Hexagonal WSbBr from first principles

This crystal was built from WAsBr (P-6m2; itself made from WSe2 by substitution) by replacing As by Sb.

The geometry is from PBE+D3(BJ) (VASP, 450 eV cutoff) under symmetry constraints.

Computing times, on virtual CPUs of a shared server
Method | k-points | One run
PBE+D3(BJ) (VASP) | 15×15×3 | 4.2 min on 1 CPU
One run is the wall time to compute the 6-atom cell from scratch, at fixed geometry with those k-points, plus any analysis of its bands, orbitals and charges, which differs between methods.

A machine-learned potential finds that this structure, once disturbed, distorts and gains at least 281 meV per atom. The density of states is a broadened average over interpolated bands, and can be 20% or more from the value at the Fermi level itself. The formation energy's elemental references include the Br2 molecule.

Hexagonal, P-6m2 (No. 187), with a = 3.197 Å, c = 14.530 Å
Sb 2g (0, 0, 0.1454)
Br 2i (2/3, 1/3, 0.3673)
W 1b (0, 0, 1/2), 1e (2/3, 1/3, 0)

Method | Formation energy (eV/atom) | Volume per atom (Å³) | Density of states at E_F (states/eV per atom)
PBE+D3(BJ) | 0.294 | 21.44 | 0.76

It has no band gap in PBE+D3(BJ), and the states at the Fermi level are mainly W d.

In PBE+D3(BJ) it is unstable against its elements.